Computed properties of InSnBi (P-43m)

This crystal was built from AgSnBi (F-43m) by rearranging the Sn and Bi atoms into a pattern of space group P-43m, then replacing Ag by In.

We optimised the atoms and lattice with plane-wave r2SCAN in our DFT code, keeping the symmetry. For comparison we relaxed it with PBEsol (our DFT code) and the machine-learned potential PET-OMat-S.

Computing times, on virtual CPUs of a shared AMD EPYC server
Method | k-points | One run
r2SCAN (our DFT code) | 4×4×4 | 74 s on 1 CPU
r2SCAN (VASP) | 4×4×4 | not given
PBEsol (our DFT code) | 4×4×4 | 48 s on 1 CPU
TM (VASP) | 4×4×4 | not given
HSE06 (VASP) | 3×3×3 | not given
PET-OMat-S | n/a | under 1 s on 1 CPU
One run is the wall time to compute the 12-atom cell from scratch, at fixed geometry with those k-points, plus any analysis of its bands, orbitals and charges, which differs between methods.

A machine-learned potential finds that this structure, once disturbed, distorts and gains at least 64 meV per atom. The density of states is a broadened average over interpolated bands, and can be 20% or more from the value at the Fermi level itself.

Method | Formation energy (eV/atom) | Volume per atom (Å³) | Density of states within 0.4 eV of E_F (states/eV per atom)
r2SCAN | 0.177 | 31.92 | 0.55
PBEsol | 0.120 | 31.08 | 0.56
PET-OMat-S | 0.140 | 33.13 | n/a

It has no band gap in r2SCAN, and the states at the Fermi level are mainly Bi p and Sn p.

At 0 K, PBEsol finds a vibration that is very soft or unstable. In r2SCAN it is unstable against its elements.

The crystal is cubic (P-43m). Its primitive cell in extended XYZ format, in Å:
12
Lattice="0 -7.2627 0 0 0 7.2627 -7.2627 0 0" pbc="T T T"
In -7.187 -0.075 7.187
In -3.707 -0.075 3.707
In -3.707 -3.556 7.187
In -7.187 -3.556 3.707
Sn -1.816 -1.816 5.447
Sn -5.447 -1.816 1.816
Sn -5.447 -5.447 5.447
Sn -5.447 -1.816 5.447
Bi -1.816 -5.447 1.816
Bi -5.447 -5.447 1.816
Bi -1.816 -5.447 5.447
Bi -1.816 -1.816 1.816